Relaxed structures: WMo3Se6Te2

In WMo3Se6Te2, one Se atom in 12 (site 1 of 3) was replaced by P, As or Bi. All runs used one cell of 24 atoms, in which the atoms and the lattice relaxed.

WMo3Se6Te2 (Cm), relaxed in r2SCAN+rVV10 (our DFT code):
{"group": "Cm", "cell": {"a": 6.72, "b": 26.932, "c": 3.36, "beta": 119.99}, "sites": [["Mo", "2a", 0.1581, 0.5, 0.6581], ["Mo", "4b", 0.3337, 0.2502, 0.3337], ["Se", "4b", 0.1658, 0.3109, 0.6659], ["Se", "4b", 0.1682, 0.1891, 0.6683], ["Se", "4b", 0.3317, 0.0618, 0.3317], ["Te", "4b", 0.334, 0.4316, 0.3339], ["W", "2a", 0.1751, 0, 0.6751]]}

WMo3Se6Te2 (Cm), relaxed in rVV10 (our DFT code):
{"group": "Cm", "cell": {"a": 6.825, "b": 26.98, "c": 3.414, "beta": 119.99}, "sites": [["Mo", "2a", 0.3417, 0, 0.3416], ["Mo", "4b", 0.1667, 0.2497, 0.6667], ["Se", "4b", 0.1679, 0.4372, 0.6679], ["Se", "4b", 0.3319, 0.3119, 0.3319], ["Se", "4b", 0.3347, 0.1882, 0.3347], ["Te", "4b", 0.1658, 0.0694, 0.6659], ["W", "2a", 0.3244, 0.5, 0.3244]]}

WMo3Se6Te2 (Cm), relaxed in vdW-DF3-opt1 (Quantum ESPRESSO):
{"group": "Cm", "cell": {"a": 6.694, "b": 26.644, "c": 3.349, "beta": 120.0}, "sites": [["Mo", "2a", 0.1578, 0.5, 0.6578], ["Mo", "4b", 0.3334, 0.2503, 0.3334], ["Se", "4b", 0.1653, 0.3119, 0.6654], ["Se", "4b", 0.1681, 0.1881, 0.6682], ["Se", "4b", 0.3325, 0.063, 0.3325], ["Te", "4b", 0.3339, 0.43, 0.3338], ["W", "2a", 0.1759, 0, 0.6759]]}

P substituting for Se (site 1 of 3) in WMo3Se6Te2 (Cm), 1 in 12, relaxed in r2SCAN+rVV10 (our DFT code):
24
Lattice="-3.3661 -0.0261 5.8307 -3.3684 0.028 -5.832 1.6883 -13.2424 2.9822" pbc="T T T"
Mo -3.374 -0.029 -3.869
Se -3.366 -1.692 -1.972
Mo -3.343 -6.545 -1.869
W -5.054 -0.041 -1.059
W -1.686 -0.036 -1.057
Se -1.68 -8.217 -0.908
P -1.679 -5.098 -0.898
Te -5.053 -1.874 0.93
Te -1.686 -1.888 0.911
Se -1.683 -11.613 1.021
Mo -1.68 -6.554 1.017
Mo -5.047 -6.538 1.033
Se -3.379 -8.193 1.988
Se 0.018 -8.194 1.988
Se -3.357 -4.936 2.018
Se 0.001 -4.937 2.02
Mo -3.365 -0.057 1.963
Te -3.363 -11.454 3.926
Te 0.003 -11.449 3.926
Se -3.374 -1.72 3.86
Mo -3.383 -6.57 3.963
Se -1.679 -8.205 4.934
Se -1.676 -4.95 4.916
Se -1.677 -11.64 6.852

P substituting for Se (site 1 of 3) in WMo3Se6Te2 (Cm), 1 in 12, relaxed in rVV10 (our DFT code):
24
Lattice="-3.4188 -0.0248 5.9184 -3.4221 0.0263 -5.9203 1.7144 -13.3198 3.0236" pbc="T T T"
Mo -3.428 -0.018 -3.928
Se -3.419 -1.714 -2.003
Mo -3.395 -6.594 -1.897
W -5.133 -0.03 -1.077
W -1.712 -0.024 -1.075
Se -1.708 -8.299 -0.921
P -1.707 -5.131 -0.914
Te -5.132 -1.893 0.945
Te -1.711 -1.91 0.925
Se -1.71 -11.647 1.031
Mo -5.128 -6.587 1.048
Mo -1.707 -6.603 1.03
Se -3.433 -8.271 2.017
Se 0.017 -8.273 2.017
Se -3.412 -4.956 2.048
Se -0.001 -4.957 2.05
Mo -3.416 -0.046 1.993
Se -3.425 -1.74 3.917
Te -3.416 -11.489 3.982
Te 0.003 -11.483 3.981
Mo -3.439 -6.618 4.023
Se -1.706 -8.281 5.007
Se -1.704 -4.969 4.987
Se -1.703 -11.673 6.95

As substituting for Se (site 1 of 3) in WMo3Se6Te2 (Cm), 1 in 12, relaxed in r2SCAN+rVV10 (our DFT code):
24
Lattice="-3.3714 -0.0145 5.8392 -3.3755 0.0157 -5.8416 1.69 -13.2326 2.9567" pbc="T T T"
Mo -3.377 -0.033 -3.857
Se -3.37 -1.692 -1.955
Mo -3.373 -6.567 -1.916
W -5.061 -0.04 -1.046
W -1.688 -0.036 -1.042
Se -1.686 -8.197 -0.94
As -1.686 -4.959 -0.938
Te -5.06 -1.869 0.949
Te -1.686 -1.877 0.938
Se -1.685 -11.605 1.007
Mo -5.059 -6.553 1.003
Mo -1.685 -6.57 1.006
Se -3.387 -8.208 1.961
Se 0.015 -8.21 1.962
Se -3.367 -4.952 1.985
Se -0.002 -4.953 1.987
Mo -3.37 -0.049 1.984
Te -3.369 -11.439 3.914
Te 0.004 -11.436 3.915
Mo -3.371 -6.581 3.925
Se -3.377 -1.708 3.886
Se -1.685 -8.214 4.913
Se -1.683 -4.959 4.891
Se -1.68 -11.62 6.847

As substituting for Se (site 1 of 3) in WMo3Se6Te2 (Cm), 1 in 12, relaxed in rVV10 (our DFT code):
24
Lattice="-3.4257 -0.0123 5.9308 -3.4335 0.0119 -5.9353 1.7159 -13.2782 2.9973" pbc="T T T"
Mo -3.434 -0.018 -3.918
Mo -3.432 -6.611 -1.952
Se -3.425 -1.707 -1.986
W -5.145 -0.024 -1.064
W -1.715 -0.019 -1.058
Se -1.717 -8.264 -0.959
As -1.719 -4.965 -0.961
Se -1.716 -11.606 1.015
Mo -5.145 -6.597 1.013
Mo -1.713 -6.613 1.016
Te -5.142 -1.883 0.966
Te -1.712 -1.891 0.956
Se -3.443 -8.276 1.987
Se 0.014 -8.278 1.989
Se -3.427 -4.966 2.01
Se -0.006 -4.965 2.013
Mo -3.425 -0.031 2.015
Se -3.43 -1.72 3.947
Te -3.426 -11.44 3.97
Te 0.003 -11.436 3.972
Mo -3.428 -6.623 3.983
Se -1.713 -8.28 4.987
Se -1.714 -4.969 4.961
Se -1.709 -11.619 6.948

As substituting for Se (site 1 of 3) in WMo3Se6Te2 (Cm), 1 in 12, relaxed in vdW-DF3-opt1 (Quantum ESPRESSO):
24
Lattice="-3.3598 -0.0086 5.8157 -3.3694 0.009 -5.8212 1.6853 -13.0446 2.9327" pbc="T T T"
Mo -3.37 -0.027 -3.841
Se -3.36 -1.699 -1.952
Mo -3.368 -6.489 -1.916
W -5.048 -0.031 -1.049
W -1.683 -0.027 -1.042
Se -1.684 -8.122 -0.941
As -1.686 -4.848 -0.943
Te -5.044 -1.881 0.947
Te -1.679 -1.891 0.936
Se -1.681 -11.395 0.982
Mo -5.047 -6.474 0.991
Mo -1.68 -6.489 0.997
Se -3.376 -8.134 1.949
Se 0.014 -8.136 1.951
Se -3.36 -4.861 1.969
Se -0.005 -4.86 1.972
Mo -3.359 -0.037 1.977
Te -3.359 -11.22 3.884
Te 0.005 -11.215 3.887
Mo -3.361 -6.499 3.904
Se -3.365 -1.708 3.867
Se -1.679 -8.137 4.889
Se -1.681 -4.863 4.863
Se -1.674 -11.405 6.8

Bi substituting for Se (site 1 of 3) in WMo3Se6Te2 (Cm), 1 in 12, spin-polarized, relaxed in r2SCAN+rVV10 (our DFT code):
24
Lattice="-3.3753 0.0316 5.8373 -3.3763 -0.033 -5.8377 1.6865 -13.5526 2.8341" pbc="T T T"
Mo -3.39 -6.889 -2.027
Se -3.38 -1.623 -1.887
Bi -1.69 -4.79 -1.093
Mo -1.684 -13.533 -0.968
Se -1.688 -8.468 -1.048
Se -1.686 -11.867 0.932
Mo -1.692 -6.863 0.884
Mo -5.064 -6.844 0.883
Te -5.063 -1.806 1.018
Te -1.687 -1.793 1.034
W -3.377 -13.514 1.859
W -0.001 -13.525 1.856
Se -3.381 -8.486 1.858
Se 0.002 -8.483 1.858
Se -3.38 -5.22 1.854
Se 0 -5.224 1.854
Te -3.377 -11.664 3.836
Te 0 -11.672 3.835
Mo -3.362 -6.857 3.807
Se -3.369 -1.591 3.951
Se -1.688 -8.474 4.803
Se -1.689 -5.195 4.772
Mo -1.694 -13.501 4.869
Se -1.692 -11.836 6.77

Bi substituting for Se (site 1 of 3) in WMo3Se6Te2 (Cm), 1 in 12, spin-polarized, relaxed in rVV10 (our DFT code):
24
Lattice="-3.4285 0.0389 5.9266 -3.4332 -0.0339 -5.9291 1.7276 -13.5919 2.8692" pbc="T T T"
Mo -3.441 -6.909 -2.073
Se -3.438 -1.652 -1.912
Se -1.711 -8.512 -1.073
Bi -1.71 -4.774 -1.122
Mo -1.698 -13.573 -0.989
Se -1.699 -11.874 0.94
Mo -5.141 -6.856 0.888
Mo -1.71 -6.881 0.891
Te -5.146 -1.835 1.038
Te -1.715 -1.824 1.058
W 0.012 -13.565 1.88
W -3.419 -13.549 1.883
Se -3.43 -8.531 1.875
Se 0.009 -8.533 1.876
Se -3.426 -5.207 1.872
Se 0.008 -5.211 1.874
Te -3.417 -11.666 3.89
Te 0.015 -11.679 3.891
Mo -3.408 -6.873 3.854
Se -3.423 -1.616 4.016
Se -1.707 -5.18 4.835
Mo -1.71 -13.537 4.939
Se -1.709 -8.518 4.868
Se -1.704 -11.839 6.868
